Relaxed structures: GeSi2

Biaxial strain was applied to GeSi2 in the (0001) plane. Positive strain is tensile. The atoms and the rest of the lattice relaxed, so that the only stress is the imposed one.

GeSi2 (P-3m1), relaxed in HSE06 (VASP):
{"group": "P-3m1", "cell": {"a": 3.881, "c": 19.233}, "sites": [["Ge", "2d", "1/3", "2/3", 0.3493], ["Ge", "2d", "1/3", "2/3", 0.4773], ["Si", "2d", "1/3", "2/3", 0.0202], ["Si", "2d", "1/3", "2/3", 0.1434], ["Si", "2d", "1/3", "2/3", 0.6932], ["Si", "2d", "1/3", "2/3", 0.8162]]}

GeSi2 (P-3m1), relaxed in PBEsol (GPAW):
{"group": "P-3m1", "cell": {"a": 3.886, "c": 19.259}, "sites": [["Ge", "2d", "1/3", "2/3", 0.3494], ["Ge", "2d", "1/3", "2/3", 0.4773], ["Si", "2d", "1/3", "2/3", 0.0202], ["Si", "2d", "1/3", "2/3", 0.1433], ["Si", "2d", "1/3", "2/3", 0.6934], ["Si", "2d", "1/3", "2/3", 0.8164]]}

GeSi2 (P-3m1), -2.4% biaxial strain in the (0001) plane, relaxed in HSE06 (VASP):
{"group": "P-3m1", "cell": {"a": 3.788, "c": 19.388}, "sites": [["Ge", "2d", "1/3", "2/3", 0.3502], ["Ge", "2d", "1/3", "2/3", 0.4765], ["Si", "2d", "1/3", "2/3", 0.0209], ["Si", "2d", "1/3", "2/3", 0.1428], ["Si", "2d", "1/3", "2/3", 0.6939], ["Si", "2d", "1/3", "2/3", 0.8155]]}

GeSi2 (P-3m1), -2.4% biaxial strain in the (0001) plane, relaxed in PBEsol (GPAW):
{"group": "P-3m1", "cell": {"a": 3.793, "c": 19.457}, "sites": [["Ge", "2d", "1/3", "2/3", 0.3499], ["Ge", "2d", "1/3", "2/3", 0.4759], ["Si", "2d", "1/3", "2/3", 0.0209], ["Si", "2d", "1/3", "2/3", 0.1424], ["Si", "2d", "1/3", "2/3", 0.6947], ["Si", "2d", "1/3", "2/3", 0.8158]]}

GeSi2 (P-3m1), -2.4% biaxial strain in the (0001) plane, relaxed in r2SCAN (VASP):
{"group": "P-3m1", "cell": {"a": 3.787, "c": 19.395}, "sites": [["Ge", "2d", "1/3", "2/3", 0.3504], ["Ge", "2d", "1/3", "2/3", 0.4766], ["Si", "2d", "1/3", "2/3", 0.021], ["Si", "2d", "1/3", "2/3", 0.1428], ["Si", "2d", "1/3", "2/3", 0.6936], ["Si", "2d", "1/3", "2/3", 0.8153]]}

GeSi2 (P-3m1), -1.2% biaxial strain in the (0001) plane, relaxed in HSE06 (VASP):
{"group": "P-3m1", "cell": {"a": 3.834, "c": 19.307}, "sites": [["Ge", "2d", "1/3", "2/3", 0.3497], ["Ge", "2d", "1/3", "2/3", 0.4769], ["Si", "2d", "1/3", "2/3", 0.0205], ["Si", "2d", "1/3", "2/3", 0.1431], ["Si", "2d", "1/3", "2/3", 0.6935], ["Si", "2d", "1/3", "2/3", 0.8159]]}

GeSi2 (P-3m1), -1.2% biaxial strain in the (0001) plane, relaxed in PBEsol (GPAW):
{"group": "P-3m1", "cell": {"a": 3.839, "c": 19.34}, "sites": [["Ge", "2d", "1/3", "2/3", 0.3498], ["Ge", "2d", "1/3", "2/3", 0.4768], ["Si", "2d", "1/3", "2/3", 0.0205], ["Si", "2d", "1/3", "2/3", 0.1429], ["Si", "2d", "1/3", "2/3", 0.6938], ["Si", "2d", "1/3", "2/3", 0.8161]]}

GeSi2 (P-3m1), -1.2% biaxial strain in the (0001) plane, relaxed in r2SCAN (VASP):
{"group": "P-3m1", "cell": {"a": 3.834, "c": 19.323}, "sites": [["Ge", "2d", "1/3", "2/3", 0.35], ["Ge", "2d", "1/3", "2/3", 0.477], ["Si", "2d", "1/3", "2/3", 0.0206], ["Si", "2d", "1/3", "2/3", 0.1431], ["Si", "2d", "1/3", "2/3", 0.6933], ["Si", "2d", "1/3", "2/3", 0.8156]]}

GeSi2 (P-3m1), +1.2% biaxial strain in the (0001) plane, relaxed in HSE06 (VASP):
{"group": "P-3m1", "cell": {"a": 3.927, "c": 19.166}, "sites": [["Ge", "2d", "1/3", "2/3", 0.349], ["Ge", "2d", "1/3", "2/3", 0.4777], ["Si", "2d", "1/3", "2/3", 0.0199], ["Si", "2d", "1/3", "2/3", 0.1437], ["Si", "2d", "1/3", "2/3", 0.6929], ["Si", "2d", "1/3", "2/3", 0.8165]]}

GeSi2 (P-3m1), +1.2% biaxial strain in the (0001) plane, relaxed in PBEsol (GPAW):
{"group": "P-3m1", "cell": {"a": 3.933, "c": 19.188}, "sites": [["Ge", "2d", "1/3", "2/3", 0.349], ["Ge", "2d", "1/3", "2/3", 0.4777], ["Si", "2d", "1/3", "2/3", 0.0199], ["Si", "2d", "1/3", "2/3", 0.1436], ["Si", "2d", "1/3", "2/3", 0.6931], ["Si", "2d", "1/3", "2/3", 0.8167]]}

GeSi2 (P-3m1), +1.2% biaxial strain in the (0001) plane, relaxed in r2SCAN (VASP):
{"group": "P-3m1", "cell": {"a": 3.927, "c": 19.199}, "sites": [["Ge", "2d", "1/3", "2/3", 0.3493], ["Ge", "2d", "1/3", "2/3", 0.4777], ["Si", "2d", "1/3", "2/3", 0.02], ["Si", "2d", "1/3", "2/3", 0.1437], ["Si", "2d", "1/3", "2/3", 0.6927], ["Si", "2d", "1/3", "2/3", 0.8162]]}

GeSi2 (P-3m1), +2.4% biaxial strain in the (0001) plane, relaxed in HSE06 (VASP):
{"group": "P-3m1", "cell": {"a": 3.974, "c": 19.108}, "sites": [["Ge", "2d", "1/3", "2/3", 0.3487], ["Ge", "2d", "1/3", "2/3", 0.478], ["Si", "2d", "1/3", "2/3", 0.0197], ["Si", "2d", "1/3", "2/3", 0.144], ["Si", "2d", "1/3", "2/3", 0.6927], ["Si", "2d", "1/3", "2/3", 0.8168]]}

GeSi2 (P-3m1), +2.4% biaxial strain in the (0001) plane, relaxed in PBEsol (GPAW):
{"group": "P-3m1", "cell": {"a": 3.979, "c": 19.121}, "sites": [["Ge", "2d", "1/3", "2/3", 0.3486], ["Ge", "2d", "1/3", "2/3", 0.478], ["Si", "2d", "1/3", "2/3", 0.0196], ["Si", "2d", "1/3", "2/3", 0.1439], ["Si", "2d", "1/3", "2/3", 0.6928], ["Si", "2d", "1/3", "2/3", 0.817]]}

GeSi2 (P-3m1), +2.4% biaxial strain in the (0001) plane, relaxed in r2SCAN (VASP):
{"group": "P-3m1", "cell": {"a": 3.974, "c": 19.148}, "sites": [["Ge", "2d", "1/3", "2/3", 0.349], ["Ge", "2d", "1/3", "2/3", 0.478], ["Si", "2d", "1/3", "2/3", 0.0198], ["Si", "2d", "1/3", "2/3", 0.144], ["Si", "2d", "1/3", "2/3", 0.6924], ["Si", "2d", "1/3", "2/3", 0.8165]]}

GeSi2 (P-3m1), +2.4% biaxial strain in the (0001) plane, other dimensions held, relaxed in HSE06 (VASP):
{"group": "P-3m1", "cell": {"a": 3.974, "c": 19.232}, "sites": [["Ge", "2d", "1/3", "2/3", 0.3488], ["Ge", "2d", "1/3", "2/3", 0.4779], ["Si", "2d", "1/3", "2/3", 0.0198], ["Si", "2d", "1/3", "2/3", 0.1438], ["Si", "2d", "1/3", "2/3", 0.6928], ["Si", "2d", "1/3", "2/3", 0.8167]]}

GeSi2 (P-3m1), +2.4% biaxial strain in the (0001) plane, other dimensions held, relaxed in PBEsol (GPAW):
{"group": "P-3m1", "cell": {"a": 3.979, "c": 19.259}, "sites": [["Ge", "2d", "1/3", "2/3", 0.3487], ["Ge", "2d", "1/3", "2/3", 0.4779], ["Si", "2d", "1/3", "2/3", 0.0197], ["Si", "2d", "1/3", "2/3", 0.1437], ["Si", "2d", "1/3", "2/3", 0.693], ["Si", "2d", "1/3", "2/3", 0.8169]]}

GeSi2 (P-3m1), +2.4% biaxial strain in the (0001) plane, other dimensions held, relaxed in r2SCAN (VASP):
{"group": "P-3m1", "cell": {"a": 3.974, "c": 19.254}, "sites": [["Ge", "2d", "1/3", "2/3", 0.3491], ["Ge", "2d", "1/3", "2/3", 0.4779], ["Si", "2d", "1/3", "2/3", 0.0199], ["Si", "2d", "1/3", "2/3", 0.1439], ["Si", "2d", "1/3", "2/3", 0.6926], ["Si", "2d", "1/3", "2/3", 0.8164]]}
